Relaxed structures: Ga3AlNAs3

In Ga3AlNAs3, one Ga atom in 12 (site 3 of 3) was replaced by Ti or Cd. All runs used one cell of 32 atoms, in which the atoms and the lattice relaxed.

Ga3AlNAs3 (Pmm2), relaxed in HISS:
{"group": "Pmm2", "cell": {"a": 3.763, "b": 3.815, "c": 10.486}, "sites": [["Al", "1a", 0, 0, 0.956], ["As", "1b", 0, 0.5, 0.0953], ["As", "1b", 0, 0.5, 0.6523], ["As", "1c", 0.5, 0, 0.3737], ["Ga", "1a", 0, 0, 0.514], ["Ga", "1d", 0.5, 0.5, 0.234], ["Ga", "1d", 0.5, 0.5, 0.7928], ["N", "1c", 0.5, 0, 0.8818]]}

Ga3AlNAs3 (Pmm2), relaxed in HSE06:
{"group": "Pmm2", "cell": {"a": 3.786, "b": 3.845, "c": 10.541}, "sites": [["Al", "1a", 0, 0, 0.9555], ["As", "1b", 0, 0.5, 0.0941], ["As", "1b", 0, 0.5, 0.6527], ["As", "1c", 0.5, 0, 0.3733], ["Ga", "1a", 0, 0, 0.5141], ["Ga", "1d", 0.5, 0.5, 0.2334], ["Ga", "1d", 0.5, 0.5, 0.7938], ["N", "1c", 0.5, 0, 0.883]]}

Ti substituting for Ga (site 3 of 3) in Ga3AlNAs3 (Pmm2), 1 in 12, spin-polarized, relaxed in r2SCAN:
{"group": "Fmm2", "cell": {"a": 7.742, "b": 15.165, "c": 20.753}, "sites": [["Al", "16e", 0.2447, 0.1306, 0.3997], ["As", "8b", 0.25, 0.25, 0.1874], ["As", "8c", 0, 0.1128, 0.0447], ["As", "8c", 0, 0.1233, 0.8312], ["As", "8c", 0, 0.1236, 0.5501], ["As", "8c", 0, 0.1267, 0.3279], ["As", "8d", 0.2495, 0, 0.1895], ["Ga", "4a", 0, 0, 0.2592], ["Ga", "4a", 0, 0, 0.4764], ["Ga", "4a", 0, 0, 0.7588], ["Ga", "8c", 0, 0.2469, 0.9842], ["Ga", "8c", 0, 0.2481, 0.7579], ["Ga", "16e", 0.244, 0.1236, 0.1169], ["N", "8b", 0.25, 0.25, 0.4367], ["N", "8d", 0.2381, 0, 0.4345], ["Ti", "4a", 0, 0, 0.9509]]}

Ti substituting for Ga (site 3 of 3) in Ga3AlNAs3 (Pmm2), 1 in 12, spin-polarized, relaxed in PBEsol:
{"group": "Fmm2", "cell": {"a": 7.739, "b": 15.19, "c": 20.559}, "sites": [["Al", "16e", 0.2453, 0.1309, 0.0981], ["As", "8b", 0.25, 0.25, 0.3132], ["As", "8c", 0, 0.1097, 0.4579], ["As", "8c", 0, 0.123, 0.668], ["As", "8c", 0, 0.1233, 0.9502], ["As", "8c", 0, 0.1269, 0.1708], ["As", "8d", 0.2484, 0, 0.3105], ["Ga", "4a", 0, 0, 0.025], ["Ga", "4a", 0, 0, 0.2398], ["Ga", "4a", 0, 0, 0.7414], ["Ga", "8c", 0, 0.2466, 0.516], ["Ga", "8c", 0, 0.2479, 0.7419], ["Ga", "16e", 0.2419, 0.1231, 0.3839], ["N", "8b", 0.25, 0.25, 0.0623], ["N", "8d", 0.2389, 0, 0.0652], ["Ti", "4a", 0, 0, 0.5539]]}

Ti substituting for Ga (site 3 of 3) in Ga3AlNAs3 (Pmm2), 1 in 12, spin-polarized, relaxed in r2SCAN+D3(BJ):
{"group": "Fmm2", "cell": {"a": 7.713, "b": 15.108, "c": 20.61}, "sites": [["Al", "16e", 0.2443, 0.1305, 0.4001], ["As", "8b", 0.25, 0.25, 0.1874], ["As", "8c", 0, 0.1123, 0.0442], ["As", "8c", 0, 0.1232, 0.8316], ["As", "8c", 0, 0.1236, 0.5502], ["As", "8c", 0, 0.1269, 0.328], ["As", "8d", 0.2494, 0, 0.1895], ["Ga", "4a", 0, 0, 0.2594], ["Ga", "4a", 0, 0, 0.4763], ["Ga", "4a", 0, 0, 0.7588], ["Ga", "8c", 0, 0.2469, 0.9841], ["Ga", "8c", 0, 0.2479, 0.7579], ["Ga", "16e", 0.2435, 0.1235, 0.1168], ["N", "8b", 0.25, 0.25, 0.4369], ["N", "8d", 0.2374, 0, 0.4344], ["Ti", "4a", 0, 0, 0.9498]]}

Ti substituting for Ga (site 3 of 3) in Ga3AlNAs3 (Pmm2), 1 in 12, spin-polarized, relaxed in HISS:
{"group": "Fmm2", "cell": {"a": 7.707, "b": 15.11, "c": 20.639}, "sites": [["Al", "16e", 0.2434, 0.1304, 0.1005], ["As", "8b", 0.25, 0.25, 0.3124], ["As", "8c", 0, 0.1146, 0.4546], ["As", "8c", 0, 0.1235, 0.6686], ["As", "8c", 0, 0.1237, 0.9501], ["As", "8c", 0, 0.1267, 0.1726], ["As", "8d", 0.2499, 0, 0.8106], ["Ga", "4a", 0, 0, 0.0236], ["Ga", "4a", 0, 0, 0.2412], ["Ga", "4a", 0, 0, 0.7409], ["Ga", "8c", 0, 0.2473, 0.5163], ["Ga", "8c", 0, 0.248, 0.7421], ["Ga", "16e", 0.245, 0.1238, 0.3831], ["N", "8b", 0.25, 0.25, 0.0631], ["N", "8d", 0.2369, 0, 0.0656], ["Ti", "4a", 0, 0, 0.5479]]}

Ti substituting for Ga (site 3 of 3) in Ga3AlNAs3 (Pmm2), 1 in 12, spin-polarized, relaxed in HSE06:
{"group": "Fmm2", "cell": {"a": 7.757, "b": 15.203, "c": 20.722}, "sites": [["Al", "16e", 0.2443, 0.1306, 0.4003], ["As", "8b", 0.25, 0.25, 0.1875], ["As", "8c", 0, 0.1128, 0.0441], ["As", "8c", 0, 0.1234, 0.5497], ["As", "8c", 0, 0.1234, 0.8319], ["As", "8c", 0, 0.1268, 0.3285], ["As", "8d", 0.2495, 0, 0.1895], ["Ga", "4a", 0, 0, 0.2595], ["Ga", "4a", 0, 0, 0.4755], ["Ga", "4a", 0, 0, 0.7591], ["Ga", "8c", 0, 0.2471, 0.9838], ["Ga", "8c", 0, 0.2481, 0.7581], ["Ga", "16e", 0.2439, 0.1236, 0.1165], ["N", "8b", 0.25, 0.25, 0.4369], ["N", "8d", 0.2383, 0, 0.4344], ["Ti", "4a", 0, 0, 0.9498]]}

Cd substituting for Ga (site 3 of 3) in Ga3AlNAs3 (Pmm2), 1 in 12, relaxed in r2SCAN:
{"group": "Fmm2", "cell": {"a": 7.775, "b": 14.903, "c": 21.4}, "sites": [["Al", "16e", 0.2433, 0.1244, 0.3956], ["As", "8b", 0.25, 0.25, 0.1904], ["As", "8c", 0, 0.1229, 0.5507], ["As", "8c", 0, 0.124, 0.8298], ["As", "8c", 0, 0.1276, 0.3253], ["As", "8c", 0, 0.1279, 0.0542], ["As", "8d", 0.2489, 0, 0.6898], ["Cd", "4a", 0, 0, 0.9727], ["Ga", "4a", 0, 0, 0.2575], ["Ga", "4a", 0, 0, 0.4748], ["Ga", "4a", 0, 0, 0.7586], ["Ga", "8c", 0, 0.2474, 0.7575], ["Ga", "8c", 0, 0.2494, 0.9799], ["Ga", "16e", 0.249, 0.1259, 0.6184], ["N", "8b", 0.25, 0.25, 0.4341], ["N", "8d", 0.221, 0, 0.4282]]}

Cd substituting for Ga (site 3 of 3) in Ga3AlNAs3 (Pmm2), 1 in 12, relaxed in PBEsol:
{"group": "Fmm2", "cell": {"a": 7.767, "b": 14.893, "c": 21.325}, "sites": [["Al", "16e", 0.2437, 0.1247, 0.3966], ["As", "8b", 0.25, 0.25, 0.1904], ["As", "8c", 0, 0.123, 0.5504], ["As", "8c", 0, 0.1239, 0.8302], ["As", "8c", 0, 0.1274, 0.0533], ["As", "8c", 0, 0.1277, 0.3258], ["As", "8d", 0.2492, 0, 0.6898], ["Cd", "4a", 0, 0, 0.9718], ["Ga", "4a", 0, 0, 0.2579], ["Ga", "4a", 0, 0, 0.4746], ["Ga", "4a", 0, 0, 0.7587], ["Ga", "8c", 0, 0.2472, 0.7577], ["Ga", "8c", 0, 0.2495, 0.979], ["Ga", "16e", 0.2493, 0.1259, 0.6181], ["N", "8b", 0.25, 0.25, 0.4341], ["N", "8d", 0.2215, 0, 0.4282]]}

Cd substituting for Ga (site 3 of 3) in Ga3AlNAs3 (Pmm2), 1 in 12, relaxed in r2SCAN+D3(BJ):
{"group": "Fmm2", "cell": {"a": 7.744, "b": 14.834, "c": 21.286}, "sites": [["Al", "16e", 0.2432, 0.1245, 0.3958], ["As", "8b", 0.25, 0.25, 0.1904], ["As", "8c", 0, 0.123, 0.5507], ["As", "8c", 0, 0.124, 0.8301], ["As", "8c", 0, 0.1276, 0.054], ["As", "8c", 0, 0.1277, 0.3254], ["As", "8d", 0.2488, 0, 0.6899], ["Cd", "4a", 0, 0, 0.9721], ["Ga", "4a", 0, 0, 0.2575], ["Ga", "4a", 0, 0, 0.4749], ["Ga", "4a", 0, 0, 0.7587], ["Ga", "8c", 0, 0.2473, 0.7575], ["Ga", "8c", 0, 0.2493, 0.9796], ["Ga", "16e", 0.249, 0.1258, 0.6183], ["N", "8b", 0.25, 0.25, 0.4342], ["N", "8d", 0.2211, 0, 0.4283]]}

Cd substituting for Ga (site 3 of 3) in Ga3AlNAs3 (Pmm2), 1 in 12, relaxed in HSE06:
{"group": "Fmm2", "cell": {"a": 7.796, "b": 14.881, "c": 21.451}, "sites": [["Al", "16e", 0.2433, 0.1242, 0.3956], ["As", "8b", 0.25, 0.25, 0.1908], ["As", "8c", 0, 0.1232, 0.5507], ["As", "8c", 0, 0.1238, 0.8303], ["As", "8c", 0, 0.1275, 0.3258], ["As", "8c", 0, 0.128, 0.0542], ["As", "8d", 0.2489, 0, 0.69], ["Cd", "4a", 0, 0, 0.9723], ["Ga", "4a", 0, 0, 0.2576], ["Ga", "4a", 0, 0, 0.474], ["Ga", "4a", 0, 0, 0.7586], ["Ga", "8c", 0, 0.2474, 0.7577], ["Ga", "8c", 0, 0.2492, 0.9786], ["Ga", "16e", 0.2489, 0.126, 0.6184], ["N", "8b", 0.25, 0.25, 0.4341], ["N", "8d", 0.2214, 0, 0.4285]]}
